Relaxed structures: ZnGeAs2

Biaxial strain was applied to ZnGeAs2 in the (110) plane. Positive strain is tensile. The atoms and the rest of the lattice relaxed, so that the only stress is the imposed one.

ZnGeAs2 (I-42d), +1.2% biaxial strain in the (110) plane, relaxed in r2SCAN (our DFT code):
{"group": "Fdd2", "cell": {"a": 7.974, "b": 8.119, "c": 11.335}, "sites": [["As", "16b", 0.0003, 0.2492, 0.6244], ["Ge", "8a", 0, 0, 0.5005], ["Zn", "8a", 0, 0, 0.0007]]}

ZnGeAs2 (I-42d), +1.2% biaxial strain in the (110) plane, relaxed in PBEsol (our DFT code):
{"group": "Fdd2", "cell": {"a": 7.944, "b": 8.093, "c": 11.322}, "sites": [["As", "16b", 0.0009, 0.2503, 0.3757], ["Ge", "8a", 0, 0, 0.4995], ["Zn", "8a", 0, 0, 0.9991]]}

ZnGeAs2 (I-42d), +1.2% biaxial strain in the (110) plane, relaxed in LDA (GPAW):
{"group": "Fdd2", "cell": {"a": 7.862, "b": 8.01, "c": 11.226}, "sites": [["As", "16b", 0.0019, 0.2486, 0.1243], ["Ge", "8a", 0, 0, 0.5005], ["Zn", "8a", 0, 0, 0.0009]]}

ZnGeAs2 (I-42d), +1.2% biaxial strain in the (110) plane, relaxed in r2SCAN+D3(BJ) (our DFT code):
{"group": "Fdd2", "cell": {"a": 7.932, "b": 8.078, "c": 11.278}, "sites": [["As", "16b", 0.0001, 0.2494, 0.6244], ["Ge", "8a", 0, 0, 0.5005], ["Zn", "8a", 0, 0, 0.0008]]}

ZnGeAs2 (I-42d), +1.2% biaxial strain in the (110) plane, relaxed in HSE06 (our DFT code):
{"group": "Fdd2", "cell": {"a": 8.012, "b": 8.159, "c": 11.352}, "sites": [["As", "16b", 0.0018, 0.2524, 0.8756], ["Ge", "8a", 0, 0, 0.4995], ["Zn", "8a", 0, 0, 0.9993]]}

ZnGeAs2 (I-42d), +1.2% biaxial strain in the (110) plane, relaxed in LC-ωPBE (our DFT code):
{"group": "Fdd2", "cell": {"a": 7.849, "b": 7.994, "c": 11.136}, "sites": [["As", "16b", 0.0021, 0.2474, 0.6243], ["Ge", "8a", 0, 0, 0.5006], ["Zn", "8a", 0, 0, 0.0007]]}

ZnGeAs2 (I-42d), +2.4% biaxial strain in the (110) plane, relaxed in r2SCAN (our DFT code):
{"group": "Fdd2", "cell": {"a": 7.93, "b": 8.216, "c": 11.469}, "sites": [["As", "16b", 0.0002, 0.2489, 0.6239], ["Ge", "8a", 0, 0, 0.5009], ["Zn", "8a", 0, 0, 0.0013]]}

ZnGeAs2 (I-42d), +2.4% biaxial strain in the (110) plane, relaxed in PBEsol (our DFT code):
{"group": "Fdd2", "cell": {"a": 7.896, "b": 8.189, "c": 11.456}, "sites": [["As", "16b", 0.0011, 0.25, 0.1238], ["Ge", "8a", 0, 0, 0.5009], ["Zn", "8a", 0, 0, 0.0016]]}

ZnGeAs2 (I-42d), +2.4% biaxial strain in the (110) plane, relaxed in LDA (GPAW):
{"group": "Fdd2", "cell": {"a": 7.814, "b": 8.105, "c": 11.36}, "sites": [["As", "16b", 0.0022, 0.2489, 0.1237], ["Ge", "8a", 0, 0, 0.5009], ["Zn", "8a", 0, 0, 0.0016]]}

ZnGeAs2 (I-42d), +2.4% biaxial strain in the (110) plane, relaxed in r2SCAN+D3(BJ) (our DFT code):
{"group": "Fdd2", "cell": {"a": 7.887, "b": 8.173, "c": 11.412}, "sites": [["As", "16b", 0.0001, 0.2509, 0.1238], ["Ge", "8a", 0, 0, 0.5009], ["Zn", "8a", 0, 0, 0.0015]]}

ZnGeAs2 (I-42d), +2.4% biaxial strain in the (110) plane, relaxed in HSE06 (our DFT code):
{"group": "Fdd2", "cell": {"a": 7.968, "b": 8.255, "c": 11.487}, "sites": [["As", "16b", 0.0017, 0.2528, 0.8761], ["Ge", "8a", 0, 0, 0.4991], ["Zn", "8a", 0, 0, 0.9987]]}

ZnGeAs2 (I-42d), +2.4% biaxial strain in the (110) plane, relaxed in LC-ωPBE (our DFT code):
{"group": "Fdd2", "cell": {"a": 7.804, "b": 8.089, "c": 11.268}, "sites": [["As", "16b", 0.0021, 0.247, 0.6238], ["Ge", "8a", 0, 0, 0.5011], ["Zn", "8a", 0, 0, 0.0013]]}

ZnGeAs2 (I-42d), +3.6% biaxial strain in the (110) plane, relaxed in r2SCAN (our DFT code):
{"group": "Fdd2", "cell": {"a": 7.892, "b": 8.312, "c": 11.603}, "sites": [["As", "16b", 0, 0.2514, 0.8765], ["Ge", "8a", 0, 0, 0.4988], ["Zn", "8a", 0, 0, 0.9983]]}

ZnGeAs2 (I-42d), +3.6% biaxial strain in the (110) plane, relaxed in PBEsol (our DFT code):
{"group": "Fdd2", "cell": {"a": 7.854, "b": 8.285, "c": 11.59}, "sites": [["As", "16b", 0.0014, 0.2497, 0.3767], ["Ge", "8a", 0, 0, 0.4988], ["Zn", "8a", 0, 0, 0.9978]]}

ZnGeAs2 (I-42d), +3.6% biaxial strain in the (110) plane, relaxed in LDA (GPAW):
{"group": "Fdd2", "cell": {"a": 7.771, "b": 8.2, "c": 11.493}, "sites": [["As", "16b", 0.0024, 0.2508, 0.3767], ["Ge", "8a", 0, 0, 0.4988], ["Zn", "8a", 0, 0, 0.9977]]}

ZnGeAs2 (I-42d), +3.6% biaxial strain in the (110) plane, relaxed in r2SCAN+D3(BJ) (our DFT code):
{"group": "Fdd2", "cell": {"a": 7.848, "b": 8.269, "c": 11.546}, "sites": [["As", "16b", 0.0003, 0.2513, 0.1234], ["Ge", "8a", 0, 0, 0.5012], ["Zn", "8a", 0, 0, 0.002]]}

ZnGeAs2 (I-42d), +3.6% biaxial strain in the (110) plane, relaxed in HSE06 (our DFT code):
{"group": "Fdd2", "cell": {"a": 7.928, "b": 8.352, "c": 11.622}, "sites": [["As", "16b", 0.0016, 0.2468, 0.6235], ["Ge", "8a", 0, 0, 0.5013], ["Zn", "8a", 0, 0, 0.0017]]}

ZnGeAs2 (I-42d), +3.6% biaxial strain in the (110) plane, relaxed in LC-ωPBE (our DFT code):
{"group": "Fdd2", "cell": {"a": 7.763, "b": 8.184, "c": 11.4}, "sites": [["As", "16b", 0.002, 0.2466, 0.6234], ["Ge", "8a", 0, 0, 0.5016], ["Zn", "8a", 0, 0, 0.0017]]}

ZnGeAs2 (I-42d), +3.6% biaxial strain in the (110) plane, other dimensions held, relaxed in r2SCAN (our DFT code):
{"group": "Fdd2", "cell": {"a": 8.023, "b": 8.312, "c": 11.603}, "sites": [["As", "16b", 0.0006, 0.2515, 0.8759], ["Ge", "8a", 0, 0, 0.4991], ["Zn", "8a", 0, 0, 0.9991]]}

ZnGeAs2 (I-42d), +3.6% biaxial strain in the (110) plane, other dimensions held, relaxed in PBEsol (our DFT code):
{"group": "Fdd2", "cell": {"a": 7.997, "b": 8.285, "c": 11.59}, "sites": [["As", "16b", 0.0006, 0.2497, 0.376], ["Ge", "8a", 0, 0, 0.4991], ["Zn", "8a", 0, 0, 0.9988]]}

ZnGeAs2 (I-42d), +3.6% biaxial strain in the (110) plane, other dimensions held, relaxed in LDA (GPAW):
{"group": "Fdd2", "cell": {"a": 7.915, "b": 8.2, "c": 11.493}, "sites": [["As", "16b", 0.0017, 0.2508, 0.3761], ["Ge", "8a", 0, 0, 0.4991], ["Zn", "8a", 0, 0, 0.9987]]}

ZnGeAs2 (I-42d), +3.6% biaxial strain in the (110) plane, other dimensions held, relaxed in r2SCAN+D3(BJ) (our DFT code):
{"group": "Fdd2", "cell": {"a": 7.982, "b": 8.269, "c": 11.546}, "sites": [["As", "16b", 0.0004, 0.2487, 0.624], ["Ge", "8a", 0, 0, 0.5009], ["Zn", "8a", 0, 0, 0.0011]]}

ZnGeAs2 (I-42d), +3.6% biaxial strain in the (110) plane, other dimensions held, relaxed in HSE06 (our DFT code):
{"group": "Fdd2", "cell": {"a": 8.062, "b": 8.352, "c": 11.622}, "sites": [["As", "16b", 0.0022, 0.2468, 0.624], ["Ge", "8a", 0, 0, 0.5009], ["Zn", "8a", 0, 0, 0.001]]}

ZnGeAs2 (I-42d), +3.6% biaxial strain in the (110) plane, other dimensions held, relaxed in LC-ωPBE (our DFT code):
{"group": "Fdd2", "cell": {"a": 7.899, "b": 8.184, "c": 11.4}, "sites": [["As", "16b", 0.0027, 0.2465, 0.624], ["Ge", "8a", 0, 0, 0.5011], ["Zn", "8a", 0, 0, 0.001]]}
